Relaxed structures: In4Ga3Sb7

One point defect at a time was put into In4Ga3Sb7: Ga vacancy (site 1 of 3); Sb-on-Ga antisite (site 1 of 3). The perfect cell has 42 atoms. Its lattice was held, and the atoms relaxed.

In4Ga3Sb7 (Cm), relaxed in r2SCAN:
{"group": "Cm", "cell": {"a": 7.816, "b": 4.512, "c": 25.942, "beta": 95.76}, "sites": [["Ga", "2a", 0.145, 0, 0.4348], ["Ga", "2a", 0.2843, 0, 0.8526], ["Ga", "2a", 0.3565, 0.5, 0.5692], ["In", "2a", 0.0706, 0.5, 0.7117], ["In", "2a", 0.2148, 0.5, 0.1444], ["In", "2a", 0.4312, 0, 0.2935], ["In", "2a", 0.4984, 0.5, 0.9953], ["Sb", "2a", 0.0348, 0, 0.1047], ["Sb", "2a", 0.1071, 0.5, 0.8214], ["Sb", "2a", 0.1792, 0, 0.5377], ["Sb", "2a", 0.2512, 0.5, 0.2537], ["Sb", "2a", 0.3185, 0, 0.9557], ["Sb", "2a", 0.3907, 0.5, 0.6721], ["Sb", "2a", 0.4677, 0, 0.4032]]}

In4Ga3Sb7 (Cm), relaxed in PBEsol:
{"group": "Cm", "cell": {"a": 7.786, "b": 4.495, "c": 25.763, "beta": 95.78}, "sites": [["Ga", "2a", 0.1449, 0, 0.4345], ["Ga", "2a", 0.2842, 0, 0.8522], ["Ga", "2a", 0.3561, 0.5, 0.5683], ["In", "2a", 0.0705, 0.5, 0.7112], ["In", "2a", 0.2149, 0.5, 0.1448], ["In", "2a", 0.4314, 0, 0.2942], ["In", "2a", 0.4985, 0.5, 0.9953], ["Sb", "2a", 0.0349, 0, 0.1049], ["Sb", "2a", 0.107, 0.5, 0.8212], ["Sb", "2a", 0.1793, 0, 0.538], ["Sb", "2a", 0.2513, 0.5, 0.2541], ["Sb", "2a", 0.3185, 0, 0.9556], ["Sb", "2a", 0.3905, 0.5, 0.6717], ["Sb", "2a", 0.468, 0, 0.4039]]}

A neutral Ga vacancy (site 1 of 3) in In4Ga3Sb7 (Cm), 42-atom cell, spin-polarized, relaxed in r2SCAN:
41
Lattice="6.7685 -3.9078 0 6.7685 3.9078 0 -2.2562 1.3026 25.8105" pbc="T T T"
In 4.51 0.004 0.098
In 9.018 0.004 0.088
In 6.764 3.908 0.098
Sb 2.253 1.306 1.134
Sb 6.767 1.303 1.146
Sb 11.276 1.303 1.134
Ga 4.509 -2.604 3.812
Ga 2.253 1.305 3.812
Ga 6.765 1.305 3.827
Sb 2.259 -1.298 4.654
Sb 6.766 -1.307 4.654
Sb 4.504 2.61 4.655
In 2.262 -1.293 7.517
In 6.763 -1.312 7.517
In 4.498 2.614 7.519
Sb 4.528 0.014 8.554
Sb 8.999 0.015 8.552
Sb 6.765 3.887 8.554
Ga 4.561 0.031 11.247
Ga 8.971 0.031 11.245
Ga 6.766 3.85 11.247
Sb 2.254 1.306 11.958
Sb 11.277 1.303 11.958
Sb 6.765 1.304 12.296
Ga 2.282 1.317 14.639
Ga 11.281 1.273 14.639
Sb 4.616 2.545 15.247
Sb 6.764 -1.263 15.266
Sb 8.988 2.589 15.266
In 6.768 -1.296 18.098
In 4.519 2.601 18.082
In 9.019 2.602 18.098
Sb 4.517 0.004 19.175
Sb 9.028 -0.002 19.171
Sb 6.767 3.902 19.175
In -0.001 0.007 22.01
In 4.506 -0.002 22.01
In 9.025 0 22.006
Sb 2.257 1.305 23.067
Sb 6.766 1.304 23.056
Sb 11.279 1.301 23.067

A neutral Ga vacancy (site 1 of 3) in In4Ga3Sb7 (Cm), 42-atom cell, spin-polarized, relaxed in PBEsol:
41
Lattice="6.7425 -3.8928 0 6.7425 3.8928 0 -2.2475 1.2976 25.6324" pbc="T T T"
In 4.496 0.002 0.091
In 8.986 0.002 0.077
In 6.741 3.89 0.091
Sb 2.247 1.301 1.136
Sb 11.234 1.297 1.136
Sb 6.745 1.296 1.15
Ga 4.493 -2.595 3.817
Ga 2.246 1.299 3.817
Ga 6.741 1.298 3.837
Sb 2.254 -1.294 4.635
Sb 6.742 -1.305 4.635
Sb 4.488 2.599 4.636
In 2.256 -1.287 7.484
In 6.737 -1.31 7.484
In 4.476 2.606 7.485
Sb 4.515 0.016 8.544
Sb 8.961 0.017 8.546
Sb 6.739 3.867 8.544
Ga 4.564 0.041 11.234
Ga 8.919 0.041 11.237
Ga 6.742 3.813 11.234
Sb 4.495 -2.595 11.892
Sb 2.247 1.298 11.892
Sb 6.739 1.3 12.382
Ga 2.25 1.298 14.582
Ga 11.238 1.296 14.582
Sb 6.743 -1.154 15.065
Sb 4.627 2.519 15.058
Sb 8.866 2.523 15.065
In 6.746 -1.281 17.889
In 4.518 2.582 17.885
In 8.977 2.584 17.889
Sb 0.004 0.006 18.996
Sb 4.492 -0.006 18.996
Sb 9.004 -0.008 18.992
In -0.002 0.005 21.814
In 4.49 -0.001 21.814
In 8.999 -0.005 21.811
Sb 4.496 -2.594 22.892
Sb 2.247 1.296 22.892
Sb 6.746 1.296 22.875

A neutral Sb-on-Ga antisite (site 1 of 3) in In4Ga3Sb7 (Cm), 42-atom cell, spin-polarized, relaxed in r2SCAN:
42
Lattice="6.7685 -3.9078 0 6.7685 3.9078 0 -2.2562 1.3026 25.8105" pbc="T T T"
In 4.513 0.001 0.136
In 6.768 3.907 0.136
In 9.023 0.001 0.169
Sb 4.517 -2.602 1.15
Sb 2.256 1.297 1.15
Sb 6.762 1.306 1.154
Ga 4.515 -2.604 3.811
Ga 2.257 1.299 3.811
Ga 6.765 1.304 3.816
Sb 2.258 -1.304 4.583
Sb 6.771 -1.303 4.583
Sb 4.509 2.607 4.584
In 2.26 -1.3 7.41
In 6.768 -1.307 7.41
In 4.506 2.609 7.411
Sb 4.517 0.003 8.433
Sb 9.018 0.004 8.435
Sb 6.768 3.902 8.433
Ga 0 0.023 11.081
Ga 4.492 -0.012 11.081
Ga 9.043 -0.011 11.083
Sb 6.768 1.303 11.823
Sb 4.513 -2.606 11.866
Sb 2.257 1.303 11.866
Ga 2.258 1.303 14.501
Ga 11.281 1.301 14.501
Sb 6.766 1.304 14.711
Sb 6.768 -1.596 15.451
Sb 2.51 -1.155 15.451
Sb 4.256 2.753 15.458
In 2.285 -1.287 18.277
In 6.769 -1.335 18.277
In 4.485 2.621 18.284
Sb 4.535 0.011 19.289
Sb 9.002 0.013 19.289
Sb 6.77 3.882 19.289
In 4.525 0.005 22.122
In 9.013 0.007 22.122
In 6.77 3.894 22.122
Sb 2.258 1.302 23.116
Sb 11.282 1.301 23.116
Sb 6.769 1.302 23.155

A neutral Sb-on-Ga antisite (site 1 of 3) in In4Ga3Sb7 (Cm), 42-atom cell, spin-polarized, relaxed in PBEsol:
42
Lattice="6.7425 -3.8928 0 6.7425 3.8928 0 -2.2475 1.2976 25.6324" pbc="T T T"
In -0.001 0 0.135
In 4.495 0.001 0.135
In 8.988 0.001 0.172
Sb 4.501 -2.592 1.141
Sb 2.247 1.291 1.141
Sb 6.735 1.302 1.146
Ga 4.498 -2.594 3.79
Ga 2.248 1.294 3.79
Ga 6.739 1.3 3.795
Sb 6.745 -1.298 4.545
Sb 4.491 2.597 4.547
Sb 8.992 2.593 4.545
In 2.252 -1.294 7.356
In 6.742 -1.303 7.356
In 4.487 2.6 7.357
Sb 4.501 0.004 8.369
Sb 8.981 0.005 8.372
Sb 6.741 3.886 8.369
Ga 0 0.021 11.006
Ga 4.476 -0.011 11.006
Ga 9.007 -0.01 11.009
Sb 6.741 1.298 11.732
Sb 4.495 -2.596 11.776
Sb 2.248 1.298 11.776
Ga 2.249 1.298 14.401
Ga 11.238 1.296 14.401
Sb 6.739 1.299 14.611
Sb 6.742 -1.581 15.348
Sb 2.492 -1.156 15.348
Sb 4.247 2.739 15.356
In 2.274 -1.284 18.156
In 6.744 -1.327 18.156
In 4.471 2.609 18.163
Sb 4.517 0.009 19.157
Sb 8.969 0.012 19.158
Sb 6.745 3.869 19.157
In 4.509 0.006 21.973
In 8.979 0.007 21.973
In 6.745 3.878 21.973
Sb 4.497 -2.597 22.956
Sb 2.25 1.297 22.956
Sb 6.744 1.297 22.998
